Relaxed structures: MgSr2TeO6

Hydrostatic pressure was applied to MgSr2TeO6. The atoms and the lattice relaxed at each pressure.

MgSr2TeO6 (P4/mmm), unstable to distortion according to a learned potential, relaxed in r2SCAN (our DFT code):
{"group": "P4/mmm", "cell": {"a": 3.955, "c": 8.276}, "sites": [["Mg", "1c", 0.5, 0.5, 0], ["O", "2e", 0, 0.5, 0.5], ["O", "2f", 0, 0.5, 0], ["O", "2h", 0.5, 0.5, 0.2763], ["Sr", "2g", 0, 0, 0.1967], ["Te", "1d", 0.5, 0.5, 0.5]]}

MgSr2TeO6 (P4/mmm), unstable to distortion according to a learned potential, relaxed in PBEsol (our DFT code):
{"group": "P4/mmm", "cell": {"a": 3.961, "c": 8.238}, "sites": [["Mg", "1c", 0.5, 0.5, 0], ["O", "2e", 0, 0.5, 0.5], ["O", "2f", 0, 0.5, 0], ["O", "2h", 0.5, 0.5, 0.2726], ["Sr", "2g", 0, 0, 0.1985], ["Te", "1d", 0.5, 0.5, 0.5]]}

MgSr2TeO6 (P4/mmm), unstable to distortion according to a learned potential, relaxed in LDA (VASP):
{"group": "P4/mmm", "cell": {"a": 3.927, "c": 8.13}, "sites": [["Mg", "1c", 0.5, 0.5, 0], ["O", "2e", 0, 0.5, 0.5], ["O", "2f", 0, 0.5, 0], ["O", "2h", 0.5, 0.5, 0.2702], ["Sr", "2g", 0, 0, 0.1992], ["Te", "1d", 0.5, 0.5, 0.5]]}

MgSr2TeO6 (P4/mmm), unstable to distortion according to a learned potential, relaxed in r2SCAN+D4 (VASP):
{"group": "P4/mmm", "cell": {"a": 3.944, "c": 8.237}, "sites": [["Mg", "1c", 0.5, 0.5, 0], ["O", "2e", 0, 0.5, 0.5], ["O", "2f", 0, 0.5, 0], ["O", "2h", 0.5, 0.5, 0.2755], ["Sr", "2g", 0, 0, 0.1976], ["Te", "1d", 0.5, 0.5, 0.5]]}

MgSr2TeO6 (P4/mmm), at 2 GPa, relaxed in r2SCAN (our DFT code):
{"group": "P4/mmm", "cell": {"a": 3.939, "c": 8.199}, "sites": [["Mg", "1c", 0.5, 0.5, 0], ["O", "2e", 0, 0.5, 0.5], ["O", "2f", 0, 0.5, 0], ["O", "2h", 0.5, 0.5, 0.2749], ["Sr", "2g", 0, 0, 0.1972], ["Te", "1d", 0.5, 0.5, 0.5]]}

MgSr2TeO6 (P4/mmm), at 2 GPa, relaxed in PBEsol (our DFT code):
{"group": "P4/mmm", "cell": {"a": 3.945, "c": 8.164}, "sites": [["Mg", "1c", 0.5, 0.5, 0], ["O", "2e", 0, 0.5, 0.5], ["O", "2f", 0, 0.5, 0], ["O", "2h", 0.5, 0.5, 0.2713], ["Sr", "2g", 0, 0, 0.199], ["Te", "1d", 0.5, 0.5, 0.5]]}

MgSr2TeO6 (P4/mmm), at 2 GPa, relaxed in LDA (VASP):
{"group": "P4/mmm", "cell": {"a": 3.912, "c": 8.065}, "sites": [["Mg", "1c", 0.5, 0.5, 0], ["O", "2e", 0, 0.5, 0.5], ["O", "2f", 0, 0.5, 0], ["O", "2h", 0.5, 0.5, 0.269], ["Sr", "2g", 0, 0, 0.1998], ["Te", "1d", 0.5, 0.5, 0.5]]}

MgSr2TeO6 (P4/mmm), at 2 GPa, relaxed in r2SCAN+D4 (VASP):
{"group": "P4/mmm", "cell": {"a": 3.929, "c": 8.165}, "sites": [["Mg", "1c", 0.5, 0.5, 0], ["O", "2e", 0, 0.5, 0.5], ["O", "2f", 0, 0.5, 0], ["O", "2h", 0.5, 0.5, 0.2742], ["Sr", "2g", 0, 0, 0.1982], ["Te", "1d", 0.5, 0.5, 0.5]]}

MgSr2TeO6 (P4/mmm), at 4 GPa, relaxed in r2SCAN (our DFT code):
{"group": "P4/mmm", "cell": {"a": 3.925, "c": 8.132}, "sites": [["Mg", "1c", 0.5, 0.5, 0], ["O", "2e", 0, 0.5, 0.5], ["O", "2f", 0, 0.5, 0], ["O", "2h", 0.5, 0.5, 0.2736], ["Sr", "2g", 0, 0, 0.1979], ["Te", "1d", 0.5, 0.5, 0.5]]}

MgSr2TeO6 (P4/mmm), at 4 GPa, relaxed in PBEsol (our DFT code):
{"group": "P4/mmm", "cell": {"a": 3.929, "c": 8.097}, "sites": [["Mg", "1c", 0.5, 0.5, 0], ["O", "2e", 0, 0.5, 0.5], ["O", "2f", 0, 0.5, 0], ["O", "2h", 0.5, 0.5, 0.2702], ["Sr", "2g", 0, 0, 0.1994], ["Te", "1d", 0.5, 0.5, 0.5]]}

MgSr2TeO6 (P4/mmm), at 4 GPa, relaxed in LDA (VASP):
{"group": "P4/mmm", "cell": {"a": 3.898, "c": 8.006}, "sites": [["Mg", "1c", 0.5, 0.5, 0], ["O", "2e", 0, 0.5, 0.5], ["O", "2f", 0, 0.5, 0], ["O", "2h", 0.5, 0.5, 0.268], ["Sr", "2g", 0, 0, 0.2003], ["Te", "1d", 0.5, 0.5, 0.5]]}

MgSr2TeO6 (P4/mmm), at 4 GPa, relaxed in r2SCAN+D4 (VASP):
{"group": "P4/mmm", "cell": {"a": 3.915, "c": 8.1}, "sites": [["Mg", "1c", 0.5, 0.5, 0], ["O", "2e", 0, 0.5, 0.5], ["O", "2f", 0, 0.5, 0], ["O", "2h", 0.5, 0.5, 0.2729], ["Sr", "2g", 0, 0, 0.1988], ["Te", "1d", 0.5, 0.5, 0.5]]}

MgSr2TeO6 (P4/mmm), at 6 GPa, relaxed in r2SCAN (our DFT code):
{"group": "P4/mmm", "cell": {"a": 3.911, "c": 8.071}, "sites": [["Mg", "1c", 0.5, 0.5, 0], ["O", "2e", 0, 0.5, 0.5], ["O", "2f", 0, 0.5, 0], ["O", "2h", 0.5, 0.5, 0.2725], ["Sr", "2g", 0, 0, 0.1985], ["Te", "1d", 0.5, 0.5, 0.5]]}

MgSr2TeO6 (P4/mmm), at 6 GPa, relaxed in PBEsol (our DFT code):
{"group": "P4/mmm", "cell": {"a": 3.915, "c": 8.037}, "sites": [["Mg", "1c", 0.5, 0.5, 0], ["O", "2e", 0, 0.5, 0.5], ["O", "2f", 0, 0.5, 0], ["O", "2h", 0.5, 0.5, 0.2692], ["Sr", "2g", 0, 0, 0.1998], ["Te", "1d", 0.5, 0.5, 0.5]]}

MgSr2TeO6 (P4/mmm), at 6 GPa, relaxed in LDA (VASP):
{"group": "P4/mmm", "cell": {"a": 3.885, "c": 7.952}, "sites": [["Mg", "1c", 0.5, 0.5, 0], ["O", "2e", 0, 0.5, 0.5], ["O", "2f", 0, 0.5, 0], ["O", "2h", 0.5, 0.5, 0.2672], ["Sr", "2g", 0, 0, 0.2007], ["Te", "1d", 0.5, 0.5, 0.5]]}

MgSr2TeO6 (P4/mmm), at 6 GPa, relaxed in r2SCAN+D4 (VASP):
{"group": "P4/mmm", "cell": {"a": 3.901, "c": 8.041}, "sites": [["Mg", "1c", 0.5, 0.5, 0], ["O", "2e", 0, 0.5, 0.5], ["O", "2f", 0, 0.5, 0], ["O", "2h", 0.5, 0.5, 0.2718], ["Sr", "2g", 0, 0, 0.1994], ["Te", "1d", 0.5, 0.5, 0.5]]}
